Relaxed structures: HfTiCSi

In HfTiCSi, one Si atom in 8 (6-fold site) was replaced by Ga or In. All runs used one cell of 32 atoms, in which the atoms and the lattice relaxed.

HfTiCSi (Pm), relaxed in PBEsol:
{"group": "Pm", "cell": {"a": 4.773, "b": 3.224, "c": 7.315, "beta": 98.39}, "sites": [["C", "1a", 0.2719, 0, 0.1049], ["C", "1b", 0.7261, 0.5, 0.8921], ["Hf", "1b", 0.2252, 0.5, 0.8921], ["Hf", "1b", 0.3253, 0.5, 0.311], ["Si", "1a", 0.1609, 0, 0.5801], ["Si", "1b", 0.8456, 0.5, 0.4359], ["Ti", "1a", 0.6776, 0, 0.6964], ["Ti", "1a", 0.7673, 0, 0.0874]]}

HfTiCSi (Pm), relaxed in r2SCAN+SOC:
{"group": "Pm", "cell": {"a": 4.805, "b": 3.252, "c": 7.339, "beta": 98.46}, "sites": [["C", "1a", 0.2722, 0, 0.1059], ["C", "1b", 0.726, 0.5, 0.8919], ["Hf", "1b", 0.2255, 0.5, 0.8926], ["Hf", "1b", 0.3273, 0.5, 0.3125], ["Si", "1a", 0.1581, 0, 0.5796], ["Si", "1b", 0.8483, 0.5, 0.4363], ["Ti", "1a", 0.6759, 0, 0.695], ["Ti", "1a", 0.7665, 0, 0.0862]]}

Ga substituting for Si (6-fold site) in HfTiCSi (Pm), 1 in 8, relaxed in PBEsol:
32
Lattice="-4.7888 6.3669 -0.3692 -4.7888 -6.3669 -0.3692 -4.3011 0 7.0027" pbc="T T T"
Hf -8.441 -1.594 0.126
Hf -8.441 1.592 0.135
C -6.045 -4.775 0.328
C -6.046 -1.59 0.321
C -6.05 1.592 0.319
C -6.046 4.773 0.321
Hf -3.652 -1.59 0.495
Hf -3.656 1.592 0.497
Ti -6.173 -3.174 1.744
Ti -6.184 -0.003 1.724
Ti -6.184 3.186 1.724
Ti -1.384 -0.01 2.113
Si -8.569 -3.201 2.385
Si -8.589 -0.012 2.405
Si -8.589 3.195 2.405
Si -3.78 0.017 2.754
Si -10.052 -1.627 3.383
Si -10.056 1.592 3.361
Si -5.264 -1.557 3.752
Ga -5.3 1.592 3.843
Hf -7.661 -4.775 4.481
Hf -7.688 -1.602 4.462
Hf -7.739 1.592 4.472
Hf -7.688 4.785 4.462
C -12.617 0 5.597
Ti -10.25 -3.186 5.915
Ti -10.255 -0.004 5.902
Ti -10.255 3.188 5.902
C -7.828 -3.183 5.966
C -7.846 -0.004 5.957
C -7.846 3.187 5.957
Ti -5.461 0.002 6.284

Ga substituting for Si (6-fold site) in HfTiCSi (Pm), 1 in 8, relaxed in r2SCAN+SOC:
32
Lattice="-4.818 6.4523 -0.3763 -4.818 -6.4523 -0.3763 -4.3159 0 6.989" pbc="T T T"
Hf -8.489 -1.615 0.117
Hf -8.49 1.613 0.121
C -6.081 -4.839 0.321
C -6.081 -1.611 0.314
C -6.086 1.613 0.314
C -6.081 4.837 0.314
Hf -3.671 -1.611 0.493
Hf -3.674 1.613 0.496
Ti -6.217 -3.217 1.745
Ti -6.227 -0.002 1.725
Ti -6.227 3.228 1.725
Ti -1.399 -0.009 2.121
Si -8.635 -3.241 2.376
Si -8.655 -0.005 2.395
Si -8.655 3.231 2.395
Si -3.817 0.014 2.752
Si -10.088 -1.643 3.35
Si -10.097 1.613 3.338
Si -5.27 -1.583 3.726
Ga -5.311 1.613 3.829
Hf -7.691 -4.839 4.449
Hf -7.716 -1.621 4.431
Hf -7.768 1.613 4.445
Hf -7.716 4.847 4.431
C -12.681 -0.002 5.563
Ti -10.302 -3.231 5.895
C -7.863 -3.224 5.94
Ti -10.313 -0.004 5.886
C -7.883 -0.004 5.933
Ti -10.313 3.23 5.886
C -7.883 3.23 5.933
Ti -5.484 0.005 6.271

In substituting for Si (6-fold site) in HfTiCSi (Pm), 1 in 8, relaxed in PBEsol:
32
Lattice="-4.8119 6.3598 -0.3599 -4.8119 -6.3598 -0.3599 -4.343 0 7.1023" pbc="T T T"
Hf -8.484 -1.583 0.133
Hf -8.479 1.59 0.147
C -6.074 -1.592 0.336
C -6.085 1.59 0.348
C -6.074 4.772 0.336
C -6.077 -4.77 0.353
Hf -3.672 -1.597 0.493
Hf -3.686 1.59 0.534
Ti -6.214 -0.031 1.73
Ti -6.214 3.211 1.73
Ti -6.192 -3.165 1.766
Ti -1.38 -0.014 2.126
Si -8.577 -3.127 2.414
Si -8.62 -0.013 2.449
Si -8.62 3.193 2.449
Si -3.765 -0.053 2.774
Si -10.118 1.59 3.35
Si -10.113 -1.599 3.462
Si -5.302 -1.581 3.822
In -5.386 1.59 3.934
Hf -7.658 -4.77 4.575
Hf -7.739 -1.591 4.557
Hf -7.909 1.59 4.607
Hf -7.739 4.771 4.557
C -12.686 0.003 5.699
Ti -10.332 -0.011 6.025
Ti -10.332 3.191 6.025
Ti -10.322 -3.181 6.05
C -7.874 -3.183 6.058
C -7.929 -0.005 6.074
C -7.929 3.185 6.074
Ti -5.51 0.001 6.41

In substituting for Si (6-fold site) in HfTiCSi (Pm), 1 in 8, relaxed in r2SCAN+SOC:
32
Lattice="-4.8504 6.4282 -0.3673 -4.8504 -6.4282 -0.3673 -4.3662 0 7.0965" pbc="T T T"
Hf -8.549 -1.6 0.119
Hf -8.543 1.607 0.131
C -6.123 -4.821 0.348
C -6.122 -1.608 0.331
C -6.135 1.607 0.342
C -6.122 4.822 0.331
Hf -3.699 -1.614 0.486
Hf -3.714 1.607 0.531
Ti -6.272 -0.029 1.73
Ti -6.272 3.243 1.73
Ti -6.245 -3.199 1.772
Ti -1.395 -0.015 2.139
Si -8.649 -3.161 2.398
Si -8.705 -0.009 2.442
Si -8.705 3.223 2.442
Si -3.799 -0.053 2.765
Si -10.17 -1.626 3.439
Si -10.181 1.607 3.351
Si -5.32 -1.589 3.806
In -5.41 1.607 3.928
Hf -7.782 -1.608 4.53
Hf -7.782 4.822 4.53
Hf -7.706 -4.821 4.551
Hf -7.951 1.607 4.584
C -12.773 0.001 5.671
Ti -10.396 -3.216 6.042
C -7.923 -3.216 6.039
Ti -10.409 -0.01 6.014
Ti -10.409 3.224 6.014
C -7.982 -0.005 6.055
C -7.982 3.22 6.055
Ti -5.545 0.002 6.409
